Relaxed structures: MgK2ZnF6

In MgK2ZnF6, a fraction x of the F atoms was replaced by H. Every composition used one cell of 10 atoms with 6 of these sites, and the atoms and the lattice relaxed.

MgK2ZnF6 (Fm-3m), relaxed in HSE06 (our DFT code):
{"group": "Fm-3m", "cell": {"a": 8.084}, "sites": [["F", "24e", 0, 0, 0.247], ["K", "8c", 0.25, 0.25, 0.25], ["Mg", "4a", 0, 0, 0], ["Zn", "4b", 0, 0, 0.5]]}

MgK2ZnF6 (Fm-3m), relaxed in PBEsol+D3(BJ) (GPAW):
{"group": "Fm-3m", "cell": {"a": 7.98}, "sites": [["F", "24e", 0, 0, 0.2473], ["K", "8c", 0.25, 0.25, 0.25], ["Mg", "4a", 0, 0, 0], ["Zn", "4b", 0, 0, 0.5]]}

MgK2ZnF6 (Fm-3m), relaxed in MS-PBEl (VASP):
{"group": "Fm-3m", "cell": {"a": 8.189}, "sites": [["F", "24e", 0, 0, 0.2469], ["K", "8c", 0.25, 0.25, 0.25], ["Mg", "4a", 0, 0, 0], ["Zn", "4b", 0, 0, 0.5]]}

MgK2ZnF6 (Fm-3m), relaxed in r2SCAN+D4 (our DFT code):
{"group": "Fm-3m", "cell": {"a": 8.01}, "sites": [["F", "24e", 0, 0, 0.2471], ["K", "8c", 0.25, 0.25, 0.25], ["Mg", "4a", 0, 0, 0], ["Zn", "4b", 0, 0, 0.5]]}

MgK2ZnF6 (Fm-3m), relaxed in B3LYP (our DFT code):
{"group": "Fm-3m", "cell": {"a": 8.128}, "sites": [["F", "24e", 0, 0, 0.2467], ["K", "8c", 0.25, 0.25, 0.25], ["Mg", "4a", 0, 0, 0], ["Zn", "4b", 0, 0, 0.5]]}

MgK2ZnH2F4 (I4/mmm), relaxed in PBEsol (our DFT code):
{"group": "I4/mmm", "cell": {"a": 5.99, "c": 7.291}, "sites": [["F", "8h", 0.2304, 0.2304, 0], ["H", "4e", 0, 0, 0.2812], ["K", "4d", 0, 0.5, 0.25], ["Mg", "2a", 0, 0, 0], ["Zn", "2b", 0, 0, 0.5]]}

MgK2ZnH2F4 (I4/mmm), relaxed in r2SCAN (our DFT code):
{"group": "I4/mmm", "cell": {"a": 5.976, "c": 7.285}, "sites": [["F", "8h", 0.2307, 0.2307, 0], ["H", "4e", 0, 0, 0.2807], ["K", "4d", 0, 0.5, 0.25], ["Mg", "2a", 0, 0, 0], ["Zn", "2b", 0, 0, 0.5]]}

MgK2ZnH2F4 (I4/mmm), relaxed in r2SCAN+D4 (our DFT code):
{"group": "I4/mmm", "cell": {"a": 5.959, "c": 7.258}, "sites": [["F", "8h", 0.2312, 0.2312, 0], ["H", "4e", 0, 0, 0.28], ["K", "4d", 0, 0.5, 0.25], ["Mg", "2a", 0, 0, 0], ["Zn", "2b", 0, 0, 0.5]]}

MgK2ZnH2F4 (I4/mmm), relaxed in B3LYP (our DFT code):
{"group": "I4/mmm", "cell": {"a": 6.121, "c": 7.39}, "sites": [["F", "8h", 0.2253, 0.2253, 0], ["H", "4e", 0, 0, 0.2852], ["K", "4d", 0, 0.5, 0.25], ["Mg", "2a", 0, 0, 0], ["Zn", "2b", 0, 0, 0.5]]}

MgK2ZnH2F4 (I4/mmm), relaxed in LDA (SIESTA):
{"group": "I4/mmm", "cell": {"a": 5.862, "c": 7.175}, "sites": [["F", "8h", 0.2341, 0.2341, 0], ["H", "4e", 0, 0, 0.2783], ["K", "4d", 0, 0.5, 0.25], ["Mg", "2a", 0, 0, 0], ["Zn", "2b", 0, 0, 0.5]]}

MgK2ZnH4F2 (I4/mmm), relaxed in PBEsol (our DFT code):
{"group": "I4/mmm", "cell": {"a": 5.375, "c": 8.587}, "sites": [["F", "4e", 0, 0, 0.2289], ["H", "8h", 0.2343, 0.2343, 0.5], ["K", "4d", 0, 0.5, 0.25], ["Mg", "2a", 0, 0, 0], ["Zn", "2b", 0, 0, 0.5]]}

MgK2ZnH4F2 (I4/mmm), relaxed in r2SCAN (our DFT code):
{"group": "I4/mmm", "cell": {"a": 5.383, "c": 8.611}, "sites": [["F", "4e", 0, 0, 0.2278], ["H", "8h", 0.2346, 0.2346, 0.5], ["K", "4d", 0, 0.5, 0.25], ["Mg", "2a", 0, 0, 0], ["Zn", "2b", 0, 0, 0.5]]}

MgK2ZnH4F2 (I4/mmm), relaxed in PBEsol+D3(BJ) (GPAW):
{"group": "I4/mmm", "cell": {"a": 5.299, "c": 8.443}, "sites": [["F", "4e", 0, 0, 0.2323], ["H", "8h", 0.2359, 0.2359, 0.5], ["K", "4d", 0, 0.5, 0.25], ["Mg", "2a", 0, 0, 0], ["Zn", "2b", 0, 0, 0.5]]}

MgK2ZnH4F2 (I4/mmm), relaxed in MS-PBEl (VASP):
{"group": "I4/mmm", "cell": {"a": 5.476, "c": 8.931}, "sites": [["F", "4e", 0, 0, 0.221], ["H", "8h", 0.2328, 0.2328, 0.5], ["K", "4d", 0, 0.5, 0.25], ["Mg", "2a", 0, 0, 0], ["Zn", "2b", 0, 0, 0.5]]}

MgK2ZnH4F2 (I4/mmm), relaxed in r2SCAN+D4 (our DFT code):
{"group": "I4/mmm", "cell": {"a": 5.366, "c": 8.574}, "sites": [["F", "4e", 0, 0, 0.2286], ["H", "8h", 0.235, 0.235, 0.5], ["K", "4d", 0, 0.5, 0.25], ["Mg", "2a", 0, 0, 0], ["Zn", "2b", 0, 0, 0.5]]}

MgK2ZnH4F2 (I4/mmm), relaxed in B3LYP (our DFT code):
{"group": "I4/mmm", "cell": {"a": 5.433, "c": 8.919}, "sites": [["F", "4e", 0, 0, 0.2201], ["H", "8h", 0.2347, 0.2347, 0.5], ["K", "4d", 0, 0.5, 0.25], ["Mg", "2a", 0, 0, 0], ["Zn", "2b", 0, 0, 0.5]]}

MgK2ZnH4F2 (I4/mmm), relaxed in LDA (SIESTA):
{"group": "I4/mmm", "cell": {"a": 5.311, "c": 8.417}, "sites": [["F", "4e", 0, 0, 0.2332], ["H", "8h", 0.235, 0.235, 0.5], ["K", "4d", 0, 0.5, 0.25], ["Mg", "2a", 0, 0, 0], ["Zn", "2b", 0, 0, 0.5]]}

MgK2ZnH5F (I4mm), unstable to distortion according to a learned potential, relaxed in PBEsol (our DFT code):
{"group": "I4mm", "cell": {"a": 5.391, "c": 8.35}, "sites": [["F", "2a", 0, 0, 0.7692], ["H", "2a", 0, 0, 0.2562], ["H", "8c", 0.2357, 0.2357, 0.5037], ["K", "4b", 0, 0.5, 0.2449], ["Mg", "2a", 0, 0, 0.9985], ["Zn", "2a", 0, 0, 0.4713]]}

MgK2ZnH5F (I4mm), unstable to distortion according to a learned potential, relaxed in r2SCAN (our DFT code):
{"group": "I4mm", "cell": {"a": 5.409, "c": 8.389}, "sites": [["F", "2a", 0, 0, 0.7702], ["H", "2a", 0, 0, 0.256], ["H", "8c", 0.2366, 0.2366, 0.5032], ["K", "4b", 0, 0.5, 0.2455], ["Mg", "2a", 0, 0, 0.998], ["Zn", "2a", 0, 0, 0.4719]]}

MgK2ZnH5F (I4mm), unstable to distortion according to a learned potential, relaxed in r2SCAN+D4 (our DFT code):
{"group": "I4mm", "cell": {"a": 5.392, "c": 8.33}, "sites": [["F", "2a", 0, 0, 0.7689], ["H", "2a", 0, 0, 0.2555], ["H", "8c", 0.237, 0.237, 0.5032], ["K", "4b", 0, 0.5, 0.2457], ["Mg", "2a", 0, 0, 0.9984], ["Zn", "2a", 0, 0, 0.473]]}

MgK2ZnH5F (I4mm), unstable to distortion according to a learned potential, relaxed in LDA (SIESTA):
{"group": "I4mm", "cell": {"a": 5.348, "c": 8.161}, "sites": [["F", "2a", 0, 0, 0.7639], ["H", "2a", 0, 0, 0.2557], ["H", "8c", 0.2363, 0.2363, 0.5036], ["K", "4b", 0, 0.5, 0.2463], ["Mg", "2a", 0, 0, 0.999], ["Zn", "2a", 0, 0, 0.4745]]}

MgK2ZnH6 (Fm-3m), relaxed in HSE06 (our DFT code):
{"group": "Fm-3m", "cell": {"a": 7.85}, "sites": [["H", "24e", 0, 0, 0.2572], ["K", "8c", 0.25, 0.25, 0.25], ["Mg", "4a", 0, 0, 0], ["Zn", "4b", 0, 0, 0.5]]}

MgK2ZnH6 (Fm-3m), relaxed in r2SCAN (our DFT code):
{"group": "Fm-3m", "cell": {"a": 7.809}, "sites": [["H", "24e", 0, 0, 0.2585], ["K", "8c", 0.25, 0.25, 0.25], ["Mg", "4a", 0, 0, 0], ["Zn", "4b", 0, 0, 0.5]]}

MgK2ZnH6 (Fm-3m), relaxed in PBEsol+D3(BJ) (GPAW):
{"group": "Fm-3m", "cell": {"a": 7.636}, "sites": [["H", "24e", 0, 0, 0.2593], ["K", "8c", 0.25, 0.25, 0.25], ["Mg", "4a", 0, 0, 0], ["Zn", "4b", 0, 0, 0.5]]}

MgK2ZnH6 (Fm-3m), relaxed in MS-PBEl (VASP):
{"group": "Fm-3m", "cell": {"a": 7.943}, "sites": [["H", "24e", 0, 0, 0.2586], ["K", "8c", 0.25, 0.25, 0.25], ["Mg", "4a", 0, 0, 0], ["Zn", "4b", 0, 0, 0.5]]}

MgK2ZnH6 (Fm-3m), relaxed in r2SCAN+D4 (our DFT code):
{"group": "Fm-3m", "cell": {"a": 7.773}, "sites": [["H", "24e", 0, 0, 0.2584], ["K", "8c", 0.25, 0.25, 0.25], ["Mg", "4a", 0, 0, 0], ["Zn", "4b", 0, 0, 0.5]]}

MgK2ZnH6 (Fm-3m), relaxed in B3LYP (our DFT code):
{"group": "Fm-3m", "cell": {"a": 7.908}, "sites": [["H", "24e", 0, 0, 0.2562], ["K", "8c", 0.25, 0.25, 0.25], ["Mg", "4a", 0, 0, 0], ["Zn", "4b", 0, 0, 0.5]]}

MgK2ZnH6 (Fm-3m), relaxed in LDA (SIESTA):
{"group": "Fm-3m", "cell": {"a": 7.703}, "sites": [["H", "24e", 0, 0, 0.2599], ["K", "8c", 0.25, 0.25, 0.25], ["Mg", "4a", 0, 0, 0], ["Zn", "4b", 0, 0, 0.5]]}
